Relaxed structures: Ba2SrO3

In Ba2SrO3, every Sr atom was replaced by Mg or Ca. Each began in the structure of Ba2SrO3, and the atoms and the lattice relaxed within its symmetry.

Ba2SrO3 (Immm), relaxed in mBEEF (VASP):
{"group": "Immm", "cell": {"a": 3.833, "b": 5.437, "c": 11.593}, "sites": [["Ba", "4i", 0, 0, 0.3352], ["O", "2d", 0, 0.5, 0], ["O", "4j", 0, 0.5, 0.345], ["Sr", "2a", 0, 0, 0]]}

Ba2SrO3 (Immm), relaxed in WC (SIESTA):
{"group": "Immm", "cell": {"a": 3.793, "b": 5.391, "c": 11.475}, "sites": [["Ba", "4i", 0, 0, 0.3343], ["O", "2d", 0, 0.5, 0], ["O", "4j", 0, 0.5, 0.3451], ["Sr", "2a", 0, 0, 0]]}

Ba2MgO3 (Immm), unstable to distortion according to a learned potential, relaxed in PBEsol (VASP) (doubtful: two programs disagree under PBEsol):
{"group": "Immm", "cell": {"a": 3.449, "b": 5.166, "c": 11.207}, "sites": [["Ba", "4i", 0, 0, 0.3358], ["Mg", "2a", 0, 0, 0], ["O", "2d", 0, 0.5, 0], ["O", "4j", 0, 0.5, 0.3721]]}

Ba2MgO3 (Immm), unstable to distortion according to a learned potential, relaxed in r2SCAN (VASP) (doubtful: two programs disagree under PBEsol):
{"group": "Immm", "cell": {"a": 3.459, "b": 5.215, "c": 11.3}, "sites": [["Ba", "4i", 0, 0, 0.3361], ["Mg", "2a", 0, 0, 0], ["O", "2d", 0, 0.5, 0], ["O", "4j", 0, 0.5, 0.3732]]}

Ba2MgO3 (Immm), unstable to distortion according to a learned potential, relaxed in mBEEF (VASP):
{"group": "Immm", "cell": {"a": 3.469, "b": 5.224, "c": 11.341}, "sites": [["Ba", "4i", 0, 0, 0.3383], ["Mg", "2a", 0, 0, 0], ["O", "2d", 0, 0.5, 0], ["O", "4j", 0, 0.5, 0.3736]]}

Ba2MgO3 (Immm), unstable to distortion according to a learned potential, relaxed in WC (SIESTA):
{"group": "Immm", "cell": {"a": 3.5, "b": 5.228, "c": 11.184}, "sites": [["Ba", "4i", 0, 0, 0.3352], ["Mg", "2a", 0, 0, 0], ["O", "2d", 0, 0.5, 0], ["O", "4j", 0, 0.5, 0.3693]]}

Ba2CaO3 (Immm), relaxed in HSE06 (VASP) (doubtful: two programs disagree under PBEsol):
{"group": "Immm", "cell": {"a": 3.691, "b": 5.314, "c": 11.4}, "sites": [["Ba", "4i", 0, 0, 0.3357], ["Ca", "2a", 0, 0, 0], ["O", "2d", 0, 0.5, 0], ["O", "4j", 0, 0.5, 0.3557]]}

Ba2CaO3 (Immm), relaxed in mBEEF (VASP):
{"group": "Immm", "cell": {"a": 3.72, "b": 5.33, "c": 11.484}, "sites": [["Ba", "4i", 0, 0, 0.3365], ["Ca", "2a", 0, 0, 0], ["O", "2d", 0, 0.5, 0], ["O", "4j", 0, 0.5, 0.3556]]}

Ba2CaO3 (Immm), relaxed in WC (SIESTA):
{"group": "Immm", "cell": {"a": 3.676, "b": 5.3, "c": 11.337}, "sites": [["Ba", "4i", 0, 0, 0.3349], ["Ca", "2a", 0, 0, 0], ["O", "2d", 0, 0.5, 0], ["O", "4j", 0, 0.5, 0.3562]]}

Ba2CaO3 (Immm), held on the lattice of Ba2SrO3, relaxed in HSE06 (VASP):
{"group": "Immm", "cell": {"a": 3.81, "b": 5.408, "c": 11.528}, "sites": [["Ba", "4i", 0, 0, 0.3371], ["Ca", "2a", 0, 0, 0], ["O", "2d", 0, 0.5, 0], ["O", "4j", 0, 0.5, 0.3548]]}

Ba2CaO3 (Immm), held on the lattice of Ba2SrO3, relaxed in PBEsol (VASP):
{"group": "Immm", "cell": {"a": 3.783, "b": 5.371, "c": 11.453}, "sites": [["Ba", "4i", 0, 0, 0.3366], ["Ca", "2a", 0, 0, 0], ["O", "2d", 0, 0.5, 0], ["O", "4j", 0, 0.5, 0.3554]]}

Ba2CaO3 (Immm), held on the lattice of Ba2SrO3, relaxed in r2SCAN (VASP):
{"group": "Immm", "cell": {"a": 3.815, "b": 5.419, "c": 11.559}, "sites": [["Ba", "4i", 0, 0, 0.3368], ["Ca", "2a", 0, 0, 0], ["O", "2d", 0, 0.5, 0], ["O", "4j", 0, 0.5, 0.3558]]}

Ba2CaO3 (Immm), held on the lattice of Ba2SrO3, relaxed in mBEEF (VASP):
{"group": "Immm", "cell": {"a": 3.833, "b": 5.438, "c": 11.594}, "sites": [["Ba", "4i", 0, 0, 0.3378], ["Ca", "2a", 0, 0, 0], ["O", "2d", 0, 0.5, 0], ["O", "4j", 0, 0.5, 0.3549]]}

Ba2CaO3 (Immm), held on the lattice of Ba2SrO3, relaxed in WC (SIESTA):
{"group": "Immm", "cell": {"a": 3.793, "b": 5.391, "c": 11.475}, "sites": [["Ba", "4i", 0, 0, 0.3363], ["Ca", "2a", 0, 0, 0], ["O", "2d", 0, 0.5, 0], ["O", "4j", 0, 0.5, 0.355]]}
